Relaxed structures: Ba2Fe4S3Se3

Shear strain was applied to Ba2Fe4S3Se3 between [010] and [001]. The strain is the decrease of the right angle between them, in hundredths of a radian. Indices refer to the conventional cell of the ordered crystal (Amm2). Only the atoms relaxed in the strained cells.

Ba2Fe4S3Se3 (Amm2), +1.5% shear strain between [010] and [001], relaxed in PBEsol (GPAW) (doubtful):
{"group": "Pm", "cell": {"a": 6.842, "b": 5.226, "c": 6.943, "beta": 100.96}, "sites": [["Ba", "1a", 0.3214, 0, 0.6764], ["Ba", "1b", 0.6787, 0.5, 0.3231], ["Fe", "2c", 0.1464, 0.2441, 0.1433], ["Fe", "2c", 0.8547, 0.2431, 0.8554], ["S", "1a", 0.4026, 0, 0.1797], ["S", "1a", 0.8138, 0, 0.6011], ["S", "1a", 0.8892, 0, 0.1099], ["Se", "1b", 0.1257, 0.5, 0.8748], ["Se", "1b", 0.1809, 0.5, 0.411], ["Se", "1b", 0.5854, 0.5, 0.8267]]}

Ba2Fe4S3Se3 (Amm2), +3% shear strain between [010] and [001], relaxed in PBEsol (GPAW) (doubtful):
{"group": "Pm", "cell": {"a": 6.791, "b": 5.226, "c": 6.994, "beta": 100.96}, "sites": [["Ba", "1a", 0.3198, 0, 0.6756], ["Ba", "1b", 0.6798, 0.5, 0.3235], ["Fe", "2c", 0.1472, 0.2445, 0.1427], ["Fe", "2c", 0.8539, 0.2426, 0.8561], ["S", "1a", 0.4045, 0, 0.1768], ["S", "1a", 0.8111, 0, 0.6028], ["S", "1a", 0.8886, 0, 0.1092], ["Se", "1b", 0.1261, 0.5, 0.8754], ["Se", "1b", 0.1844, 0.5, 0.4095], ["Se", "1b", 0.5837, 0.5, 0.8297]]}

Ba2Fe4S3Se3 (Amm2), +4.5% shear strain between [010] and [001], relaxed in PBEsol (GPAW) (doubtful):
{"group": "Pm", "cell": {"a": 6.741, "b": 5.226, "c": 7.045, "beta": 100.97}, "sites": [["Ba", "1a", 0.3183, 0, 0.6742], ["Ba", "1b", 0.6805, 0.5, 0.3232], ["Fe", "2c", 0.1477, 0.2449, 0.1424], ["Fe", "2c", 0.8534, 0.2422, 0.8566], ["S", "1a", 0.4062, 0, 0.1754], ["S", "1a", 0.8093, 0, 0.6044], ["S", "1a", 0.8877, 0, 0.1083], ["Se", "1b", 0.127, 0.5, 0.8766], ["Se", "1b", 0.1866, 0.5, 0.4082], ["Se", "1b", 0.5822, 0.5, 0.8316]]}
